Relaxed structures: In2GaAlAs4

In In2GaAlAs4, every As atom was replaced by P or Sb. Each began in the structure of In2GaAlAs4, and the atoms and the lattice relaxed within its symmetry.

In2GaAlP4 (R3m), relaxed in LDA (CP2K):
{"group": "R3m", "cell": {"a": 3.978, "c": 39.078}, "sites": [["Al", "3a", 0, 0, 0.7498], ["Ga", "3a", 0, 0, 0.25], ["In", "3a", 0, 0, 0.0004], ["In", "3a", 0, 0, 0.5004], ["P", "3a", 0, 0, 0.0652], ["P", "3a", 0, 0, 0.3097], ["P", "3a", 0, 0, 0.565], ["P", "3a", 0, 0, 0.8096]]}

In2GaAlP4 (R3m), held on the lattice of In2GaAlAs4, relaxed in LDA (CP2K):
{"group": "R3m", "cell": {"a": 4.127, "c": 40.5}, "sites": [["Al", "3a", 0, 0, 0.2499], ["Ga", "3a", 0, 0, 0.7497], ["In", "3a", 0, 0, 0.5], ["In", "3a", 0, 0, 0], ["P", "3a", 0, 0, 0.1902], ["P", "3a", 0, 0, 0.4353], ["P", "3a", 0, 0, 0.69], ["P", "3a", 0, 0, 0.935]]}
